Relaxed structures: LaCuOTe

In LaCuOTe, every Te atom was replaced by S or Se. Each began in the structure of LaCuOTe, and the atoms and the lattice relaxed within its symmetry.

LaCuOSe (P4/nmm), relaxed in r2SCAN (VASP):
{"group": "P4/nmm", "origin": 2, "cell": {"a": 4.055, "c": 8.814}, "sites": [["Cu", "2b", 0.25, 0.75, 0.5], ["La", "2c", 0.25, 0.25, 0.8598], ["O", "2a", 0.25, 0.75, 0], ["Se", "2c", 0.25, 0.25, 0.3326]]}

LaCuOSe (P4/nmm), held on the lattice of LaCuOTe, relaxed in r2SCAN (VASP):
{"group": "P4/nmm", "origin": 2, "cell": {"a": 4.176, "c": 9.376}, "sites": [["Cu", "2b", 0.25, 0.75, 0.5], ["La", "2c", 0.25, 0.25, 0.8691], ["O", "2a", 0.25, 0.75, 0], ["Se", "2c", 0.25, 0.25, 0.3376]]}
